Relaxed structures: TiSi2

The outermost plane of Si on both faces of a (001) film of TiSi2 was replaced by Al, Mo or Ta. The film has 12 atoms in its cell. They relaxed, at the in-plane lattice that an earlier step gave it.

A (001) film of TiSi2, about 7 Å thick, relaxed in PBEsol (GPAW):
12
Lattice="6.913 0 0 -0.8972 3.4059 0 0 0 18.34" pbc="T T F"
Si 0.159 1.863 6.398
Si 3.223 0.849 6.515
Ti 4.728 3.067 6.569
Ti 1.29 0.34 8.247
Si 2.789 2.556 8.224
Si 5.686 1.498 8.289
Si 3.227 0.85 10.116
Si 0.33 1.908 10.051
Ti 4.726 3.066 10.093
Ti 1.288 0.339 11.771
Si 2.793 2.557 11.826
Si 5.856 1.543 11.942

A (001) film of TiSi2, about 7 Å thick, with Al for the outermost Si, relaxed in PBEsol (GPAW):
12
Lattice="6.913 0 0 -0.8972 3.4059 0 0 0 18.5438" pbc="T T F"
Al 0.511 1.956 6.335
Al 3.205 0.844 6.406
Ti 4.839 3.096 6.592
Si 5.813 1.531 8.279
Si 2.759 2.548 8.316
Ti 1.29 0.34 8.509
Ti 4.726 3.066 10.035
Si 3.256 0.858 10.228
Si 0.202 1.874 10.265
Ti 1.177 0.31 11.951
Al 2.811 2.562 12.138
Al 5.504 1.45 12.208

A (001) film of TiSi2, about 7 Å thick, with Mo for the outermost Si, relaxed in PBEsol (GPAW):
12
Lattice="6.913 0 0 -0.8972 3.4059 0 0 0 18.5438" pbc="T T F"
Mo 3.081 0.812 6.318
Mo 0.855 2.046 6.457
Ti 4.699 3.059 6.568
Si 5.877 1.548 8.19
Si 2.782 2.554 8.223
Ti 1.293 0.341 8.528
Ti 4.722 3.065 10.016
Si 3.234 0.852 10.321
Si 0.138 1.858 10.354
Ti 1.317 0.347 11.976
Mo 5.161 1.36 12.086
Mo 2.935 2.594 12.226

A (001) film of TiSi2, about 7 Å thick, with Ta for the outermost Si, relaxed in PBEsol (GPAW):
12
Lattice="6.913 0 0 -0.8972 3.4059 0 0 0 18.5438" pbc="T T F"
Ta 3.171 0.835 6.149
Ta 0.74 2.016 6.314
Ti 4.864 3.103 6.563
Si 2.783 2.554 8.121
Si 5.876 1.548 8.233
Ti 1.324 0.349 8.529
Ti 4.692 3.057 10.014
Si 0.139 1.858 10.311
Si 3.233 0.852 10.423
Ti 1.152 0.303 11.981
Ta 5.276 1.39 12.23
Ta 2.845 2.571 12.394
